Ca3S5O (Imm2)

This crystal was built from CaO2 (Immm) by replacing 83.3% of the O by S in an ordered pattern.

HSE06: hybrid DFT, gave the structure
r2SCAN: meta-GGA DFT, relaxed for itself
MACE-MPA-0: machine-learned potential, relaxed for itself
HISS: hybrid DFT, relaxed for itself

Computing times, on virtual CPUs of a shared AMD EPYC server
Method | k-points | One run
HSE06 | 6×6×6 | 69 s on 4 CPUs
r2SCAN | 6×6×6 | 77 s on 1 CPU
HISS | 4×4×4 | 79 s on 2 CPUs
MACE-MPA-0 | n/a | under 1 s on 1 CPU
One run is the wall time to compute the 9-atom cell from scratch, at fixed geometry with those k-points, plus any analysis of its bands, orbitals and charges, which differs between methods. Semilocal runs correct the energies, forces and stresses of HISS for a coarse k-mesh, and a single run's time leaves them out.

An atom moved by 1.1 Å as the cell relaxed, so its bonds may not be those that it was built with. A machine-learned potential finds that this structure, once disturbed, distorts and gains at least 38 meV per atom. The formation energy's elemental references include the S8 molecule. HISS is a doubly range-separated hybrid on PBE, with exact exchange only at middle range.

Band gap (eV): HSE06 gives 1.97, r2SCAN gives 1.20, HISS gives 2.59
Formation energy (eV/atom): HSE06 gives −1.502, r2SCAN gives −1.615, MACE-MPA-0 gives −1.469
Volume per atom (Å³): HSE06 gives 22.64, r2SCAN gives 22.52, MACE-MPA-0 gives 22.94, HISS gives 22.47
Bulk modulus (GPa): MACE-MPA-0 gives 43
Harmonic-mean electron mass (m_e): HISS gives 0.388
Harmonic-mean hole mass (m_e): r2SCAN gives 2.62, HISS gives 2.60

In HSE06 the gap is indirect.

At 0 K, HSE06 finds a vibration that is very soft or unstable.

data_Ca3S5O
_symmetry_space_group_name_H-M 'Imm2'
_symmetry_Int_Tables_number 44
_cell_length_a 5.524
_cell_length_b 14.352
_cell_length_c 5.139
_cell_angle_alpha 90
_cell_angle_beta 90
_cell_angle_gamma 90
loop_
_atom_site_label
_atom_site_fract_x
_atom_site_fract_y
_atom_site_fract_z
S1 0 0.3311 0.7607
S2 0 0 0.4522
S3 0 0.3383 0.3539
O1 0 0 0.1218
Ca1 0 0.1566 0.0772
Ca2 0 0.5 0.0425